Relaxed structures: SrWO4

In SrWO4, one W atom in 4 was replaced by Se or Ir. All runs used one cell of 24 atoms, in which the atoms and the lattice relaxed.

Se substituting for W in SrWO4 (I41/a), 1 in 4, relaxed in r2SCAN (VASP):
24
Lattice="-2.702 -2.7006 -6.0019 2.702 2.7006 -6.0019 5.4035 -5.4008 0" pbc="T T T"
O 3.991 -4.649 -10.013
O 1.53 -0.728 -9.914
Sr 0 -2.701 -8.975
Se 2.702 0 -8.989
O 3.43 -1.172 -8.064
O 1.974 1.172 -8.064
O 3.453 -6.69 -8.021
O 1.95 -4.112 -8.021
O 4.658 -4.096 -7.013
O 0.721 -1.32 -6.948
W 0.014 -5.409 -6.002
W 5.389 -5.393 -6.002
Sr -2.671 -2.712 -6.002
Sr 2.671 -2.689 -6.002
O 4.066 -6.122 -5.045
O 1.337 -4.68 -5.045
O 4.116 -0.748 -5.002
O 1.288 0.748 -5.002
O 4.114 -3.452 -4.011
O 1.171 -1.972 -3.912
Sr 2.702 -5.401 -3.028
W 5.404 -2.7 -3.016
O 3.448 -4.005 -1.011
O 1.981 -1.38 -0.947

Ir substituting for W in SrWO4 (I41/a), 1 in 4, spin-polarized, relaxed in r2SCAN (VASP):
24
Lattice="-2.7359 -2.7223 -5.9877 2.7359 2.7223 -5.9877 5.449 -5.4216 0" pbc="T T T"
O 3.993 -4.643 -9.99
O 1.347 -0.786 -9.891
Sr -0.006 -2.717 -8.923
O 3.514 -1.336 -8.067
O 1.946 1.348 -8.067
O 3.494 -6.695 -7.988
O 1.944 -4.16 -7.988
O 4.704 -4.136 -6.988
O 0.793 -1.288 -6.939
Sr 2.738 -2.707 -5.997
Sr 8.171 -2.703 -5.997
W 0.01 0.004 -5.978
W 5.45 0.007 -5.978
O 4.168 -6.212 -5.015
O 1.269 -4.642 -5.015
O 4.168 -0.757 -4.976
O 1.292 0.768 -4.976
O 4.181 -3.49 -4.003
O 1.378 -1.925 -3.903
Sr 2.719 -5.427 -3.041
Ir -0.006 -2.717 -3.036
W 5.455 -2.705 -3.007
O 3.47 -3.997 -1
O 1.931 -1.423 -0.952
